Crystal record: LuFeC4 (I4/mmm)

The starting structure is that of TbNiB4 (I4/mmm), with Ni replaced by Fe, B replaced by C, and Tb replaced by Lu.

Method
VASP relaxed the atoms and the lattice in PBE, with PBE PAW potentials (C, Fe_pv, Lu_3), a 520 eV cutoff, Gaussian smearing of 0.1 eV and 5×5×5 k-points along the computed cell's own vectors. The spins are collinear and spin–orbit coupling is left out, so no moment has an orbital part. An atom's moment is the part within a sphere round it, so the atoms' moments needn't add up to the cell's.

Computing times, on virtual CPUs of a shared server
Method | k-points | Work | Runs | Total CPU time
PBE (VASP) | 5×5×5 | 1 cell of 24 atoms, relaxed | 5 | 2.3 h
A total includes any relaxation, mostly from another method's geometry, and further runs for band edges, spin states, other properties or references, whose cells and meshes can differ.

A machine-learned potential finds that the relaxed structure, once disturbed, distorts and gains about 358 meV per atom or more. The PBE formation energy is against the pure elements, each relaxed by the same method, and has no fitted corrections. In a test on known compounds, such values lay typically 0.05 eV per atom from measured enthalpies, and over 0.18 in one case of ten.

Results
Net spin moment of the 24-atom cell: PBE gives 0.00 μB
Formation energy: PBE gives 0.626 eV/atom
Volume: PBE gives 8.95 Å³ per atom

In PBE the state given has no atom with a moment of 0.1 μB or more, and no gap or one of under 0.1 eV. Its spins started with sizes of 3 μB on Fe. The crystal was first relaxed from a start with parallel spins, and two other patterns of signs were then tried at that geometry. Both ended with much the same moments as the first. An order that wasn't tried may lie lower. The relaxation kept the symmetry of the atoms and their starting spins. Any distortions of under 0.02 Å were then averaged out.

As the formation energy is positive, the crystal is unstable against its elements in this method.

Structure
The crystal is tetragonal, I4/mmm (No. 139), with a = 7.167 Å, c = 8.364 Å. These and the sites are of the conventional cell, and the computed one has 24 atoms.

Element | Site | Position | Spin moment in PBE (μB)
C | 16l | 0.0966, 0.2464, 0 | 0.00
C | 16m | 0.2110, 0.2110, 0.3195 | 0.00
Fe | 8j | 0.2487, 1/2, 0 | 0.00
Lu | 4e | 0, 0, 0.2257 | 0.00
Lu | 4d | 0, 1/2, 1/4 | 0.00